Relaxed structures: HfZrGe2O8

Hydrostatic pressure was applied to HfZrGe2O8. The atoms and the lattice relaxed at each pressure.

HfZrGe2O8 (Cm), relaxed in r2SCAN (our DFT code):
{"group": "Cm", "cell": {"a": 10.753, "b": 3.831, "c": 7.618, "beta": 110.84}, "sites": [["Ge", "2a", 0.0189, 0, 0.5072], ["Ge", "2a", 0.2315, 0, 0.8682], ["Hf", "2a", 0.4826, 0.5, 0.9955], ["O", "2a", 0.0432, 0, 0.7646], ["O", "2a", 0.0495, 0, 0.2814], ["O", "2a", 0.198, 0, 0.0914], ["O", "2a", 0.2063, 0, 0.611], ["O", "2a", 0.2703, 0.5, 0.8884], ["O", "2a", 0.3317, 0.5, 0.4108], ["O", "2a", 0.4197, 0, 0.9649], ["O", "2a", 0.4813, 0, 0.4875], ["Zr", "2a", 0.2672, 0, 0.3791]]}

HfZrGe2O8 (Cm), relaxed in vdW-DF3-opt1 (Quantum ESPRESSO):
{"group": "Cm", "cell": {"a": 10.785, "b": 3.839, "c": 7.645, "beta": 110.8}, "sites": [["Ge", "2a", 0.0185, 0, 0.507], ["Ge", "2a", 0.2319, 0, 0.8684], ["Hf", "2a", 0.4834, 0.5, 0.9961], ["O", "2a", 0.0428, 0, 0.7652], ["O", "2a", 0.0499, 0, 0.281], ["O", "2a", 0.1975, 0, 0.0919], ["O", "2a", 0.2068, 0, 0.6103], ["O", "2a", 0.2721, 0.5, 0.8893], ["O", "2a", 0.3301, 0.5, 0.4094], ["O", "2a", 0.4214, 0, 0.9663], ["O", "2a", 0.4794, 0, 0.4866], ["Zr", "2a", 0.2663, 0, 0.3784]]}

HfZrGe2O8 (Cm), relaxed in r2SCAN+SOC (our DFT code):
{"group": "Cm", "cell": {"a": 10.752, "b": 3.83, "c": 7.618, "beta": 110.85}, "sites": [["Ge", "2a", 0.0188, 0, 0.5072], ["Ge", "2a", 0.2315, 0, 0.8683], ["Hf", "2a", 0.4826, 0.5, 0.9954], ["O", "2a", 0.0432, 0, 0.7646], ["O", "2a", 0.0494, 0, 0.2813], ["O", "2a", 0.198, 0, 0.0914], ["O", "2a", 0.2062, 0, 0.611], ["O", "2a", 0.2704, 0.5, 0.8885], ["O", "2a", 0.3316, 0.5, 0.4109], ["O", "2a", 0.4198, 0, 0.9648], ["O", "2a", 0.4813, 0, 0.4874], ["Zr", "2a", 0.2671, 0, 0.3791]]}

HfZrGe2O8 (Cm), relaxed in r2SCANh+SOC (our DFT code):
{"group": "Cm", "cell": {"a": 10.716, "b": 3.821, "c": 7.596, "beta": 110.86}, "sites": [["Ge", "2a", 0.0189, 0, 0.5072], ["Ge", "2a", 0.2314, 0, 0.8682], ["Hf", "2a", 0.4825, 0.5, 0.9952], ["O", "2a", 0.0432, 0, 0.7642], ["O", "2a", 0.0494, 0, 0.2816], ["O", "2a", 0.1982, 0, 0.0914], ["O", "2a", 0.2063, 0, 0.6113], ["O", "2a", 0.2697, 0.5, 0.8883], ["O", "2a", 0.3318, 0.5, 0.411], ["O", "2a", 0.4195, 0, 0.9646], ["O", "2a", 0.4818, 0, 0.4877], ["Zr", "2a", 0.2673, 0, 0.3793]]}

HfZrGe2O8 (Cm), relaxed in optB88-vdW (CP2K):
{"group": "Cm", "cell": {"a": 10.853, "b": 3.858, "c": 7.678, "beta": 110.78}, "sites": [["Ge", "2a", 0.0172, 0, 0.5064], ["Ge", "2a", 0.2332, 0, 0.8694], ["Hf", "2a", 0.4842, 0.5, 0.9966], ["O", "2a", 0.0434, 0, 0.7668], ["O", "2a", 0.0493, 0, 0.2793], ["O", "2a", 0.1966, 0, 0.0919], ["O", "2a", 0.2054, 0, 0.6094], ["O", "2a", 0.2758, 0.5, 0.8917], ["O", "2a", 0.3284, 0.5, 0.4087], ["O", "2a", 0.4242, 0, 0.9673], ["O", "2a", 0.4771, 0, 0.4849], ["Zr", "2a", 0.2652, 0, 0.3776]]}

HfZrGe2O8 (Cm), at 5 GPa, relaxed in r2SCAN (our DFT code):
{"group": "Cm", "cell": {"a": 10.644, "b": 3.8, "c": 7.571, "beta": 110.89}, "sites": [["Ge", "2a", 0.0194, 0, 0.5073], ["Ge", "2a", 0.231, 0, 0.8681], ["Hf", "2a", 0.4825, 0.5, 0.9954], ["O", "2a", 0.0416, 0, 0.7634], ["O", "2a", 0.049, 0, 0.2814], ["O", "2a", 0.1984, 0, 0.0915], ["O", "2a", 0.208, 0, 0.6122], ["O", "2a", 0.2683, 0.5, 0.8877], ["O", "2a", 0.3314, 0.5, 0.4096], ["O", "2a", 0.4198, 0, 0.966], ["O", "2a", 0.4833, 0, 0.4883], ["Zr", "2a", 0.2672, 0, 0.3791]]}

HfZrGe2O8 (Cm), at 5 GPa, relaxed in PBEsol (our DFT code):
{"group": "Cm", "cell": {"a": 10.678, "b": 3.793, "c": 7.572, "beta": 110.8}, "sites": [["Ge", "2a", 0.019, 0, 0.5071], ["Ge", "2a", 0.2313, 0, 0.8682], ["Hf", "2a", 0.4833, 0.5, 0.9962], ["O", "2a", 0.042, 0, 0.7647], ["O", "2a", 0.05, 0, 0.2811], ["O", "2a", 0.1978, 0, 0.0922], ["O", "2a", 0.2076, 0, 0.6108], ["O", "2a", 0.2702, 0.5, 0.8886], ["O", "2a", 0.3308, 0.5, 0.4089], ["O", "2a", 0.4203, 0, 0.9666], ["O", "2a", 0.4811, 0, 0.4872], ["Zr", "2a", 0.2665, 0, 0.3785]]}

HfZrGe2O8 (Cm), at 5 GPa, relaxed in r2SCANh+SOC (our DFT code):
{"group": "Cm", "cell": {"a": 10.61, "b": 3.792, "c": 7.551, "beta": 110.9}, "sites": [["Ge", "2a", 0.0194, 0, 0.5073], ["Ge", "2a", 0.231, 0, 0.8681], ["Hf", "2a", 0.4824, 0.5, 0.9952], ["O", "2a", 0.0416, 0, 0.7632], ["O", "2a", 0.049, 0, 0.2816], ["O", "2a", 0.1985, 0, 0.0914], ["O", "2a", 0.208, 0, 0.6124], ["O", "2a", 0.2678, 0.5, 0.8875], ["O", "2a", 0.3315, 0.5, 0.4096], ["O", "2a", 0.4197, 0, 0.9659], ["O", "2a", 0.4837, 0, 0.4885], ["Zr", "2a", 0.2673, 0, 0.3793]]}

HfZrGe2O8 (Cm), at 5 GPa, relaxed in HSE06 (our DFT code):
{"group": "Cm", "cell": {"a": 10.639, "b": 3.796, "c": 7.557, "beta": 110.86}, "sites": [["Ge", "2a", 0.019, 0, 0.5071], ["Ge", "2a", 0.2312, 0, 0.8681], ["Hf", "2a", 0.4827, 0.5, 0.9954], ["O", "2a", 0.0424, 0, 0.7637], ["O", "2a", 0.0498, 0, 0.2818], ["O", "2a", 0.1985, 0, 0.0919], ["O", "2a", 0.2073, 0, 0.6115], ["O", "2a", 0.2687, 0.5, 0.888], ["O", "2a", 0.3311, 0.5, 0.4098], ["O", "2a", 0.4197, 0, 0.9655], ["O", "2a", 0.4823, 0, 0.4877], ["Zr", "2a", 0.2672, 0, 0.3793]]}

HfZrGe2O8 (Cm), at 5 GPa, relaxed in optB88-vdW (CP2K):
{"group": "Cm", "cell": {"a": 10.725, "b": 3.826, "c": 7.622, "beta": 110.81}, "sites": [["Ge", "2a", 0.2674, 0.5, 0.1309], ["Ge", "2a", 0.4821, 0.5, 0.4932], ["Hf", "2a", 0.0161, 0, 0.0035], ["O", "2a", 0.0205, 0.5, 0.5137], ["O", "2a", 0.0758, 0.5, 0.0318], ["O", "2a", 0.1716, 0, 0.5927], ["O", "2a", 0.2267, 0, 0.1091], ["O", "2a", 0.2926, 0.5, 0.3894], ["O", "2a", 0.303, 0.5, 0.9082], ["O", "2a", 0.4513, 0.5, 0.7206], ["O", "2a", 0.4584, 0.5, 0.2345], ["Zr", "2a", 0.2345, 0.5, 0.6224]]}

HfZrGe2O8 (Cm), at 10 GPa, relaxed in r2SCAN (our DFT code):
{"group": "Cm", "cell": {"a": 10.538, "b": 3.775, "c": 7.529, "beta": 110.95}, "sites": [["Ge", "2a", 0.02, 0, 0.5075], ["Ge", "2a", 0.2304, 0, 0.868], ["Hf", "2a", 0.4824, 0.5, 0.9954], ["O", "2a", 0.0398, 0, 0.7623], ["O", "2a", 0.0487, 0, 0.2813], ["O", "2a", 0.1988, 0, 0.0916], ["O", "2a", 0.2098, 0, 0.6133], ["O", "2a", 0.2662, 0.5, 0.8868], ["O", "2a", 0.3312, 0.5, 0.4078], ["O", "2a", 0.42, 0, 0.9676], ["O", "2a", 0.4854, 0, 0.4892], ["Zr", "2a", 0.2673, 0, 0.3791]]}

HfZrGe2O8 (Cm), at 10 GPa, relaxed in PBEsol (our DFT code):
{"group": "Cm", "cell": {"a": 10.565, "b": 3.767, "c": 7.528, "beta": 110.86}, "sites": [["Ge", "2a", 0.2693, 0.5, 0.132], ["Ge", "2a", 0.4803, 0.5, 0.4927], ["Hf", "2a", 0.017, 0, 0.0039], ["O", "2a", 0.0167, 0.5, 0.5118], ["O", "2a", 0.0796, 0.5, 0.0317], ["O", "2a", 0.1694, 0, 0.593], ["O", "2a", 0.232, 0, 0.1123], ["O", "2a", 0.2904, 0.5, 0.3879], ["O", "2a", 0.3018, 0.5, 0.9077], ["O", "2a", 0.4504, 0.5, 0.719], ["O", "2a", 0.4599, 0.5, 0.2366], ["Zr", "2a", 0.2333, 0.5, 0.6215]]}

HfZrGe2O8 (Cm), at 10 GPa, relaxed in r2SCANh+SOC (our DFT code):
{"group": "Cm", "cell": {"a": 10.508, "b": 3.766, "c": 7.511, "beta": 110.96}, "sites": [["Ge", "2a", 0.02, 0, 0.5075], ["Ge", "2a", 0.2304, 0, 0.868], ["Hf", "2a", 0.4823, 0.5, 0.9952], ["O", "2a", 0.0399, 0, 0.7621], ["O", "2a", 0.0487, 0, 0.2815], ["O", "2a", 0.1989, 0, 0.0915], ["O", "2a", 0.2097, 0, 0.6135], ["O", "2a", 0.2658, 0.5, 0.8866], ["O", "2a", 0.3313, 0.5, 0.408], ["O", "2a", 0.4199, 0, 0.9675], ["O", "2a", 0.4857, 0, 0.4893], ["Zr", "2a", 0.2674, 0, 0.3793]]}

HfZrGe2O8 (Cm), at 10 GPa, relaxed in HSE06 (our DFT code):
{"group": "Cm", "cell": {"a": 10.537, "b": 3.77, "c": 7.515, "beta": 110.92}, "sites": [["Ge", "2a", 0.0196, 0, 0.5072], ["Ge", "2a", 0.2307, 0, 0.868], ["Hf", "2a", 0.4826, 0.5, 0.9954], ["O", "2a", 0.0408, 0, 0.7626], ["O", "2a", 0.0495, 0, 0.2818], ["O", "2a", 0.1988, 0, 0.092], ["O", "2a", 0.209, 0, 0.6126], ["O", "2a", 0.2668, 0.5, 0.8872], ["O", "2a", 0.3309, 0.5, 0.4083], ["O", "2a", 0.4199, 0, 0.9671], ["O", "2a", 0.4842, 0, 0.4885], ["Zr", "2a", 0.2673, 0, 0.3793]]}

HfZrGe2O8 (Cm), at 10 GPa, relaxed in optB88-vdW (CP2K):
{"group": "Cm", "cell": {"a": 10.6, "b": 3.799, "c": 7.575, "beta": 110.85}, "sites": [["Ge", "2a", 0.268, 0.5, 0.1311], ["Ge", "2a", 0.4814, 0.5, 0.4928], ["Hf", "2a", 0.0164, 0, 0.0037], ["O", "2a", 0.0182, 0.5, 0.5119], ["O", "2a", 0.0757, 0.5, 0.0313], ["O", "2a", 0.1717, 0, 0.5938], ["O", "2a", 0.2289, 0, 0.1103], ["O", "2a", 0.2906, 0.5, 0.3879], ["O", "2a", 0.3025, 0.5, 0.9083], ["O", "2a", 0.4521, 0.5, 0.7206], ["O", "2a", 0.4603, 0.5, 0.2358], ["Zr", "2a", 0.2343, 0.5, 0.6224]]}

HfZrGe2O8 (Cm), at 15 GPa, relaxed in r2SCAN (our DFT code):
{"group": "Cm", "cell": {"a": 10.437, "b": 3.752, "c": 7.493, "beta": 111.05}, "sites": [["Ge", "2a", 0.0206, 0, 0.5075], ["Ge", "2a", 0.2298, 0, 0.868], ["Hf", "2a", 0.4821, 0.5, 0.9953], ["O", "2a", 0.038, 0, 0.761], ["O", "2a", 0.0483, 0, 0.2812], ["O", "2a", 0.1991, 0, 0.0918], ["O", "2a", 0.2116, 0, 0.6146], ["O", "2a", 0.2642, 0.5, 0.886], ["O", "2a", 0.331, 0.5, 0.4056], ["O", "2a", 0.4202, 0, 0.9697], ["O", "2a", 0.4875, 0, 0.4901], ["Zr", "2a", 0.2676, 0, 0.3792]]}

HfZrGe2O8 (Cm), at 15 GPa, relaxed in PBEsol (our DFT code):
{"group": "Cm", "cell": {"a": 10.455, "b": 3.745, "c": 7.491, "beta": 110.96}, "sites": [["Ge", "2a", 0.27, 0.5, 0.132], ["Ge", "2a", 0.4796, 0.5, 0.4926], ["Hf", "2a", 0.0173, 0, 0.0039], ["O", "2a", 0.0144, 0.5, 0.5108], ["O", "2a", 0.0795, 0.5, 0.0294], ["O", "2a", 0.1695, 0, 0.5955], ["O", "2a", 0.2342, 0, 0.1133], ["O", "2a", 0.2883, 0.5, 0.3865], ["O", "2a", 0.3014, 0.5, 0.9076], ["O", "2a", 0.4508, 0.5, 0.719], ["O", "2a", 0.4619, 0.5, 0.238], ["Zr", "2a", 0.233, 0.5, 0.6214]]}

HfZrGe2O8 (Cm), at 15 GPa, relaxed in r2SCANh+SOC (our DFT code):
{"group": "Cm", "cell": {"a": 10.41, "b": 3.745, "c": 7.476, "beta": 111.05}, "sites": [["Ge", "2a", 0.0205, 0, 0.5075], ["Ge", "2a", 0.2299, 0, 0.8679], ["Hf", "2a", 0.4821, 0.5, 0.9951], ["O", "2a", 0.0381, 0, 0.7609], ["O", "2a", 0.0483, 0, 0.2813], ["O", "2a", 0.1992, 0, 0.0917], ["O", "2a", 0.2115, 0, 0.6147], ["O", "2a", 0.2639, 0.5, 0.8858], ["O", "2a", 0.331, 0.5, 0.4059], ["O", "2a", 0.4201, 0, 0.9695], ["O", "2a", 0.4877, 0, 0.4902], ["Zr", "2a", 0.2676, 0, 0.3794]]}

HfZrGe2O8 (Cm), at 15 GPa, relaxed in HSE06 (our DFT code):
{"group": "Cm", "cell": {"a": 10.438, "b": 3.748, "c": 7.479, "beta": 111.0}, "sites": [["Ge", "2a", 0.0201, 0, 0.5073], ["Ge", "2a", 0.2301, 0, 0.8679], ["Hf", "2a", 0.4824, 0.5, 0.9954], ["O", "2a", 0.039, 0, 0.7614], ["O", "2a", 0.0491, 0, 0.2816], ["O", "2a", 0.1992, 0, 0.0922], ["O", "2a", 0.2108, 0, 0.6138], ["O", "2a", 0.2648, 0.5, 0.8864], ["O", "2a", 0.3306, 0.5, 0.4063], ["O", "2a", 0.4201, 0, 0.9689], ["O", "2a", 0.4862, 0, 0.4894], ["Zr", "2a", 0.2675, 0, 0.3793]]}

HfZrGe2O8 (Cm), at 15 GPa, relaxed in optB88-vdW (CP2K):
{"group": "Cm", "cell": {"a": 10.486, "b": 3.776, "c": 7.535, "beta": 110.93}, "sites": [["Ge", "2a", 0.2685, 0.5, 0.1313], ["Ge", "2a", 0.4808, 0.5, 0.4926], ["Hf", "2a", 0.0167, 0, 0.0038], ["O", "2a", 0.016, 0.5, 0.5111], ["O", "2a", 0.0756, 0.5, 0.0299], ["O", "2a", 0.1719, 0, 0.5947], ["O", "2a", 0.2309, 0, 0.112], ["O", "2a", 0.2888, 0.5, 0.3867], ["O", "2a", 0.3019, 0.5, 0.9081], ["O", "2a", 0.4528, 0.5, 0.7207], ["O", "2a", 0.462, 0.5, 0.237], ["Zr", "2a", 0.2341, 0.5, 0.6222]]}

HfZrGe2O8 (Cm), at 20 GPa, relaxed in r2SCAN (our DFT code):
{"group": "Cm", "cell": {"a": 10.338, "b": 3.733, "c": 7.462, "beta": 111.21}, "sites": [["Ge", "2a", 0.0212, 0, 0.5074], ["Ge", "2a", 0.2292, 0, 0.8681], ["Hf", "2a", 0.4818, 0.5, 0.9951], ["O", "2a", 0.0359, 0, 0.7596], ["O", "2a", 0.048, 0, 0.281], ["O", "2a", 0.1995, 0, 0.092], ["O", "2a", 0.2137, 0, 0.6161], ["O", "2a", 0.262, 0.5, 0.8852], ["O", "2a", 0.3307, 0.5, 0.4027], ["O", "2a", 0.4205, 0, 0.9722], ["O", "2a", 0.4896, 0, 0.491], ["Zr", "2a", 0.2678, 0, 0.3795]]}

HfZrGe2O8 (Cm), at 20 GPa, relaxed in PBEsol (our DFT code):
{"group": "Cm", "cell": {"a": 10.351, "b": 3.725, "c": 7.458, "beta": 111.12}, "sites": [["Ge", "2a", 0.0212, 0, 0.5073], ["Ge", "2a", 0.2292, 0, 0.8681], ["Hf", "2a", 0.4823, 0.5, 0.9958], ["O", "2a", 0.0358, 0, 0.7604], ["O", "2a", 0.0489, 0, 0.2808], ["O", "2a", 0.199, 0, 0.0926], ["O", "2a", 0.214, 0, 0.6152], ["O", "2a", 0.2634, 0.5, 0.8857], ["O", "2a", 0.3302, 0.5, 0.401], ["O", "2a", 0.4207, 0, 0.9737], ["O", "2a", 0.488, 0, 0.4904], ["Zr", "2a", 0.2675, 0, 0.3789]]}

HfZrGe2O8 (Cm), at 20 GPa, relaxed in vdW-DF3-opt1 (Quantum ESPRESSO):
{"group": "Cm", "cell": {"a": 10.323, "b": 3.743, "c": 7.481, "beta": 111.29}, "sites": [["Ge", "2a", 0.0213, 0, 0.5071], ["Ge", "2a", 0.2292, 0, 0.8685], ["Hf", "2a", 0.482, 0.5, 0.9953], ["O", "2a", 0.0342, 0, 0.7591], ["O", "2a", 0.048, 0, 0.2805], ["O", "2a", 0.1994, 0, 0.0927], ["O", "2a", 0.2155, 0, 0.6166], ["O", "2a", 0.2625, 0.5, 0.8856], ["O", "2a", 0.3291, 0.5, 0.3994], ["O", "2a", 0.4221, 0, 0.9752], ["O", "2a", 0.4891, 0, 0.4908], ["Zr", "2a", 0.2677, 0, 0.3793]]}

HfZrGe2O8 (Cm), at 20 GPa, relaxed in r2SCAN+SOC (our DFT code):
{"group": "Cm", "cell": {"a": 10.336, "b": 3.732, "c": 7.461, "beta": 111.21}, "sites": [["Ge", "2a", 0.0212, 0, 0.5074], ["Ge", "2a", 0.2292, 0, 0.8681], ["Hf", "2a", 0.4818, 0.5, 0.9951], ["O", "2a", 0.0359, 0, 0.7596], ["O", "2a", 0.0479, 0, 0.2809], ["O", "2a", 0.1995, 0, 0.092], ["O", "2a", 0.2137, 0, 0.6161], ["O", "2a", 0.2621, 0.5, 0.8853], ["O", "2a", 0.3306, 0.5, 0.4028], ["O", "2a", 0.4206, 0, 0.9722], ["O", "2a", 0.4896, 0, 0.491], ["Zr", "2a", 0.2678, 0, 0.3795]]}

HfZrGe2O8 (Cm), at 20 GPa, relaxed in r2SCANh+SOC (our DFT code):
{"group": "Cm", "cell": {"a": 10.315, "b": 3.726, "c": 7.445, "beta": 111.21}, "sites": [["Ge", "2a", 0.0212, 0, 0.5074], ["Ge", "2a", 0.2292, 0, 0.8681], ["Hf", "2a", 0.4818, 0.5, 0.9949], ["O", "2a", 0.0362, 0, 0.7595], ["O", "2a", 0.048, 0, 0.2811], ["O", "2a", 0.1996, 0, 0.092], ["O", "2a", 0.2135, 0, 0.6162], ["O", "2a", 0.2618, 0.5, 0.8851], ["O", "2a", 0.3308, 0.5, 0.4031], ["O", "2a", 0.4203, 0, 0.9719], ["O", "2a", 0.4898, 0, 0.4911], ["Zr", "2a", 0.2679, 0, 0.3797]]}

HfZrGe2O8 (Cm), at 20 GPa, relaxed in HSE06 (our DFT code):
{"group": "Cm", "cell": {"a": 10.343, "b": 3.728, "c": 7.447, "beta": 111.13}, "sites": [["Ge", "2a", 0.0208, 0, 0.5072], ["Ge", "2a", 0.2295, 0, 0.868], ["Hf", "2a", 0.482, 0.5, 0.9952], ["O", "2a", 0.0371, 0, 0.7601], ["O", "2a", 0.0488, 0, 0.2815], ["O", "2a", 0.1995, 0, 0.0924], ["O", "2a", 0.2127, 0, 0.6152], ["O", "2a", 0.2628, 0.5, 0.8855], ["O", "2a", 0.3304, 0.5, 0.4037], ["O", "2a", 0.4203, 0, 0.9713], ["O", "2a", 0.4883, 0, 0.4903], ["Zr", "2a", 0.2678, 0, 0.3796]]}

HfZrGe2O8 (Cm), at 20 GPa, relaxed in optB88-vdW (CP2K):
{"group": "Cm", "cell": {"a": 10.366, "b": 3.757, "c": 7.5, "beta": 111.07}, "sites": [["Ge", "2a", 0.2693, 0.5, 0.1313], ["Ge", "2a", 0.48, 0.5, 0.4926], ["Hf", "2a", 0.0173, 0, 0.004], ["O", "2a", 0.0133, 0.5, 0.5098], ["O", "2a", 0.0753, 0.5, 0.0272], ["O", "2a", 0.1721, 0, 0.5976], ["O", "2a", 0.2337, 0, 0.1131], ["O", "2a", 0.2864, 0.5, 0.385], ["O", "2a", 0.3014, 0.5, 0.908], ["O", "2a", 0.4532, 0.5, 0.7209], ["O", "2a", 0.4643, 0.5, 0.2387], ["Zr", "2a", 0.2335, 0.5, 0.622]]}
